Relaxed structures: Zr5Sn3N

One point defect at a time was put into Zr5Sn3N: Zr vacancy (8-fold site); Zr vacancy (17-fold site); Zr interstitial. The perfect cell has 36 atoms. Its lattice was held, and the atoms relaxed.

Zr5Sn3N (P63/mcm), relaxed in r2SCAN:
{"group": "P6_3/mcm", "cell": {"a": 8.452, "c": 5.775}, "sites": [["N", "2b", 0, 0, 0], ["Sn", "6g", 0, 0.4054, 0.75], ["Zr", "4d", "1/3", "2/3", 0], ["Zr", "6g", 0, 0.2206, 0.25]]}

Zr5Sn3N (P63/mcm), relaxed in PBEsol:
{"group": "P6_3/mcm", "cell": {"a": 8.379, "c": 5.715}, "sites": [["N", "2b", 0, 0, 0], ["Sn", "6g", 0, 0.4055, 0.75], ["Zr", "4d", "1/3", "2/3", 0], ["Zr", "6g", 0, 0.2201, 0.25]]}

A neutral Zr vacancy (8-fold site) in Zr5Sn3N (P63/mcm), 36-atom cell, relaxed in r2SCAN:
{"group": "P312", "cell": {"a": 8.452, "c": 11.549}, "sites": [["N", "1a", 0, 0, 0], ["N", "1b", 0, 0, 0.5], ["N", "2g", 0, 0, 0.2495], ["Sn", "6l", 0.0024, 0.4068, 0.3732], ["Sn", "6l", 0.0079, 0.4109, 0.8816], ["Zr", "1d", "1/3", "2/3", 0.5], ["Zr", "1e", "2/3", "1/3", 0], ["Zr", "1f", "2/3", "1/3", 0.5], ["Zr", "2h", "1/3", "2/3", 0.2412], ["Zr", "2i", "2/3", "1/3", 0.249], ["Zr", "6l", 0.2201, 0.0039, 0.1269], ["Zr", "6l", 0.2209, 0.0014, 0.6244]]}

A neutral Zr vacancy (8-fold site) in Zr5Sn3N (P63/mcm), 36-atom cell, relaxed in PBEsol:
{"group": "P312", "cell": {"a": 8.379, "c": 11.429}, "sites": [["N", "1a", 0, 0, 0], ["N", "1b", 0, 0, 0.5], ["N", "2g", 0, 0, 0.2502], ["Sn", "6l", 0.0021, 0.4069, 0.3731], ["Sn", "6l", 0.0088, 0.4115, 0.882], ["Zr", "1d", "1/3", "2/3", 0.5], ["Zr", "1e", "2/3", "1/3", 0], ["Zr", "1f", "2/3", "1/3", 0.5], ["Zr", "2h", "1/3", "2/3", 0.2418], ["Zr", "2i", "2/3", "1/3", 0.2486], ["Zr", "6l", 0.2196, 0.0042, 0.127], ["Zr", "6l", 0.22, 0.0009, 0.6246]]}

A neutral Zr vacancy (17-fold site) in Zr5Sn3N (P63/mcm), 36-atom cell, relaxed in r2SCAN:
{"group": "Amm2", "cell": {"a": 11.549, "b": 14.639, "c": 8.452}, "sites": [["N", "4c", 0.1231, 0, 0.9974], ["N", "4c", 0.3661, 0, 0.9836], ["Sn", "2a", 0, 0, 0.5917], ["Sn", "2b", 0.5, 0, 0.5994], ["Sn", "4c", 0.2513, 0, 0.402], ["Sn", "4d", 0, 0.2014, 0.2033], ["Sn", "4e", 0.5, 0.1958, 0.2084], ["Sn", "8f", 0.2489, 0.2032, 0.8001], ["Zr", "2a", 0, 0, 0.2164], ["Zr", "4c", 0.2455, 0, 0.7718], ["Zr", "4d", 0, 0.1107, 0.8876], ["Zr", "4e", 0.5, 0.1047, 0.8995], ["Zr", "8f", 0.125, 0.1667, 0.5024], ["Zr", "8f", 0.253, 0.1064, 0.1064], ["Zr", "8f", 0.3752, 0.168, 0.5074]]}

A neutral Zr vacancy (17-fold site) in Zr5Sn3N (P63/mcm), 36-atom cell, relaxed in PBEsol:
{"group": "Amm2", "cell": {"a": 11.429, "b": 14.513, "c": 8.379}, "sites": [["N", "4c", 0.1332, 0, 0.9846], ["N", "4c", 0.3767, 0, 0.9973], ["Sn", "2a", 0, 0, 0.5962], ["Sn", "2b", 0.5, 0, 0.5918], ["Sn", "4c", 0.2462, 0, 0.4026], ["Sn", "4d", 0, 0.1939, 0.2091], ["Sn", "4e", 0.5, 0.2017, 0.2031], ["Sn", "8f", 0.2517, 0.2032, 0.8001], ["Zr", "2b", 0.5, 0, 0.2164], ["Zr", "4c", 0.2547, 0, 0.7716], ["Zr", "4d", 0, 0.1048, 0.898], ["Zr", "4e", 0.5, 0.1105, 0.8881], ["Zr", "8f", 0.1246, 0.1693, 0.5085], ["Zr", "8f", 0.2471, 0.1064, 0.1062], ["Zr", "8f", 0.3749, 0.1661, 0.5019]]}

A neutral Zr interstitial in Zr5Sn3N (P63/mcm), 36-atom cell, relaxed in r2SCAN:
{"group": "Amm2", "cell": {"a": 11.549, "b": 14.639, "c": 8.452}, "sites": [["N", "4c", 0.137, 0, 0.972], ["N", "4c", 0.3803, 0, 0.9992], ["Sn", "2a", 0, 0, 0.5883], ["Sn", "2b", 0.5, 0, 0.5986], ["Sn", "4c", 0.2781, 0, 0.4225], ["Sn", "4d", 0, 0.1973, 0.1999], ["Sn", "4e", 0.5, 0.2026, 0.2095], ["Sn", "8f", 0.2475, 0.2028, 0.7976], ["Zr", "2b", 0.5, 0, 0.2239], ["Zr", "4c", 0.0967, 0, 0.2195], ["Zr", "4c", 0.2547, 0, 0.7781], ["Zr", "4d", 0, 0.1089, 0.8895], ["Zr", "4e", 0.5, 0.1106, 0.8894], ["Zr", "8f", 0.1263, 0.1658, 0.5028], ["Zr", "8f", 0.2721, 0.1142, 0.1082], ["Zr", "8f", 0.3761, 0.1718, 0.504]]}

A neutral Zr interstitial in Zr5Sn3N (P63/mcm), 36-atom cell, relaxed in PBEsol:
{"group": "Amm2", "cell": {"a": 11.429, "b": 14.513, "c": 8.379}, "sites": [["N", "4c", 0.1195, 0, 0.9979], ["N", "4c", 0.3617, 0, 0.9741], ["Sn", "2a", 0, 0, 0.5988], ["Sn", "2b", 0.5, 0, 0.5902], ["Sn", "4c", 0.2206, 0, 0.423], ["Sn", "4d", 0, 0.2024, 0.2092], ["Sn", "4e", 0.5, 0.1977, 0.2], ["Sn", "8f", 0.253, 0.2029, 0.7972], ["Zr", "2a", 0, 0, 0.2215], ["Zr", "4c", 0.2444, 0, 0.7779], ["Zr", "4c", 0.4027, 0, 0.2219], ["Zr", "4d", 0, 0.1108, 0.889], ["Zr", "4e", 0.5, 0.1081, 0.891], ["Zr", "8f", 0.124, 0.1721, 0.5038], ["Zr", "8f", 0.2287, 0.114, 0.1069], ["Zr", "8f", 0.3737, 0.1655, 0.5025]]}
